Relaxed structures: Co2Cu2Al

In Co2Cu2Al, one Al atom in 7 was replaced by Si, Ga or Pb. All runs used one cell of 35 atoms, in which the atoms and the lattice relaxed.

Si substituting for Al in Co2Cu2Al (R-3m), 1 in 7, relaxed in r2SCAN (doubtful: a missing or small moment may come from starting with too little spin, or none):
{"group": "R-3", "cell": {"a": 6.763, "c": 29.71}, "sites": [["Al", "18f", 0.048, 0.2386, 0.1665], ["Co", "6c", 0, 0, 0.1022], ["Co", "18f", 0.0457, 0.2324, 0.5629], ["Co", "18f", 0.05, 0.2371, 0.7687], ["Cu", "6c", 0, 0, 0.2997], ["Cu", "18f", 0.0447, 0.2376, 0.9656], ["Cu", "18f", 0.0475, 0.2387, 0.3678], ["Si", "3b", 0, 0, 0.5]]}

Si substituting for Al in Co2Cu2Al (R-3m), 1 in 7, relaxed in PBEsol:
{"group": "R-3", "cell": {"a": 6.758, "c": 29.579}, "sites": [["Al", "18f", 0.0479, 0.8094, 0.6665], ["Co", "6c", 0, 0, 0.398], ["Co", "18f", 0.0457, 0.8131, 0.0631], ["Co", "18f", 0.05, 0.8131, 0.2685], ["Cu", "6c", 0, 0, 0.2002], ["Cu", "18f", 0.0448, 0.8071, 0.4657], ["Cu", "18f", 0.0475, 0.8088, 0.8678], ["Si", "3a", 0, 0, 0]]}

Ga substituting for Al in Co2Cu2Al (R-3m), 1 in 7, spin-polarized, relaxed in r2SCAN (doubtful: the cells may be in different spin or electronic states, so their differences needn't come from the stated change):
{"group": "R-3", "cell": {"a": 6.819, "c": 30.567}, "sites": [["Al", "18f", 0.0488, 0.2392, 0.1668], ["Co", "6c", 0, 0, 0.101], ["Co", "18f", 0.0495, 0.2384, 0.5663], ["Co", "18f", 0.0578, 0.2373, 0.7671], ["Cu", "6c", 0, 0, 0.3007], ["Cu", "18f", 0.0461, 0.2372, 0.9667], ["Cu", "18f", 0.0485, 0.2396, 0.3672], ["Ga", "3b", 0, 0, 0.5]]}

Ga substituting for Al in Co2Cu2Al (R-3m), 1 in 7, spin-polarized, relaxed in PBEsol (doubtful: the cells may be in different spin or electronic states, so their differences needn't come from the stated change):
{"group": "R-3", "cell": {"a": 6.778, "c": 29.894}, "sites": [["Al", "18f", 0.0476, 0.8093, 0.6666], ["Co", "6c", 0, 0, 0.3985], ["Co", "18f", 0.0478, 0.8086, 0.0654], ["Co", "18f", 0.0482, 0.8104, 0.2683], ["Cu", "6c", 0, 0, 0.2006], ["Cu", "18f", 0.0474, 0.8094, 0.466], ["Cu", "18f", 0.0476, 0.8093, 0.8673], ["Ga", "3a", 0, 0, 0]]}

Pb substituting for Al in Co2Cu2Al (R-3m), 1 in 7, spin-polarized, relaxed in r2SCAN (doubtful: the cells may be in different spin or electronic states, so their differences needn't come from the stated change):
{"group": "R-3", "cell": {"a": 6.945, "c": 30.352}, "sites": [["Al", "18f", 0.0384, 0.8101, 0.6665], ["Co", "6c", 0, 0, 0.3995], ["Co", "18f", 0.0441, 0.8091, 0.2674], ["Co", "18f", 0.0517, 0.7955, 0.0684], ["Cu", "6c", 0, 0, 0.2002], ["Cu", "18f", 0.048, 0.8111, 0.8668], ["Cu", "18f", 0.0558, 0.8161, 0.467], ["Pb", "3a", 0, 0, 0]]}

Pb substituting for Al in Co2Cu2Al (R-3m), 1 in 7, spin-polarized, relaxed in PBEsol (doubtful: the cells may be in different spin or electronic states, so their differences needn't come from the stated change):
{"group": "R-3", "cell": {"a": 6.889, "c": 29.881}, "sites": [["Al", "18f", 0.0389, 0.8103, 0.6662], ["Co", "6c", 0, 0, 0.3996], ["Co", "18f", 0.0427, 0.8078, 0.2682], ["Co", "18f", 0.0521, 0.7923, 0.0675], ["Cu", "6c", 0, 0, 0.2007], ["Cu", "18f", 0.0484, 0.8122, 0.8673], ["Cu", "18f", 0.0567, 0.8158, 0.4668], ["Pb", "3a", 0, 0, 0]]}
